Relaxed structures: Pb2ZrTiO6

In Pb2ZrTiO6, every Ti atom was replaced by Ru, Sn or Hf. Each began in the structure of Pb2ZrTiO6, and the atoms and the lattice relaxed within its symmetry.

Pb2ZrRuO6 (Fm-3m), spin-polarized, unstable to distortion according to a learned potential, relaxed in r2SCAN:
{"group": "Fm-3m", "cell": {"a": 8.096}, "sites": [["O", "24e", 0, 0, 0.2564], ["Pb", "8c", 0.25, 0.25, 0.25], ["Ru", "4b", 0, 0, 0.5], ["Zr", "4a", 0, 0, 0]]}

Pb2ZrHfO6 (Fm-3m), held on the lattice of Pb2ZrTiO6, relaxed in r2SCAN:
{"group": "Fm-3m", "cell": {"a": 8.086}, "sites": [["Hf", "4b", 0, 0, 0.5], ["O", "24e", 0, 0, 0.2508], ["Pb", "8c", 0.25, 0.25, 0.25], ["Zr", "4a", 0, 0, 0]]}
